MgPb3Hg2Te6 (C2)

This crystal was built from MgCd3Hg2Te6 (C2; itself made from CdTe by substitution) by replacing Cd by Pb.

VASP relaxed the cell in HSE06, with PBE PAW potentials (Mg, Te_GW, Hg, Pb_d), a 500 eV cutoff, Gaussian smearing of 0.02 eV, 25% exact exchange screened at 0.2 1/Å, and energies, forces and stresses corrected to twice the k-points along each axis by r2SCAN's change. A copy was also relaxed with r2SCAN (VASP) and the machine-learned potential PET-OMat-S.

Computing times, on virtual CPUs of a shared AMD EPYC server
Method | k-points | One run
HSE06 (VASP) | 2×2×2 | not given
r2SCAN (VASP) | 4×4×4 | not given
TM (VASP) | 4×4×4 | not given
GLLB-SC (GPAW) | 4×4×4 | 4.5 min on 4 CPUs
r2SCAN0 (VASP) | 2×2×2 | not given
PET-OMat-S | n/a | under 1 s on 1 CPU
One run is the wall time to compute the 12-atom cell from scratch, at fixed geometry with those k-points, plus any analysis of its bands, orbitals and charges, which differs between methods. Semilocal runs correct the energies, forces and stresses of HSE06 (VASP) for a coarse k-mesh, and a single run's time leaves them out.

A machine-learned potential finds that this structure, once disturbed, distorts and gains at least 29 meV per atom. Spin-orbit coupling is left out of the properties listed below, though the crystal holds Hg, Pb and Te. The HSE06 k-mesh is coarse, which can put its gap about 0.1 eV off.

Method | Band gap (eV) | Formation energy (eV/atom) | Volume per atom (Å³)
HSE06 | 1.11 | −0.351 | 41.10
r2SCAN | 0.80 | −0.338 | 41.12
PET-OMat-S | n/a | −0.291 | 42.24

In HSE06 the gap is indirect; the valence edge is mainly Te p. r2SCAN0 typically makes a semiconductor's gap 0.7 eV too wide. The hybrid r2SCAN0 in the program VASP disagrees on the band gap, giving 1.84 eV.

At 0 K, PET-OMat-S finds a vibration that is very soft or unstable.

Monoclinic, C2 (No. 5), with a = 6.802 Å, b = 21.232 Å, c = 6.831 Å, β = 90.8°
Mg 2b (0, 0.5033, 1/2)
Pb 2a (0, 0.3354, 0), 2a (0, 0.6639, 0), 2b (0, 0.8386, 1/2)
Te 4c (0.231, 0.2425, 0.277), 4c (0.242, 0.0753, 0.736), 4c (0.243, 0.4317, 0.754)
Hg 2a (0, 0.0050, 0), 2b (0, 0.1546, 1/2)

Mg has 4 Te at 2.82 to 2.84 Å; Hg has 4 Te at 2.84 to 2.89 Å.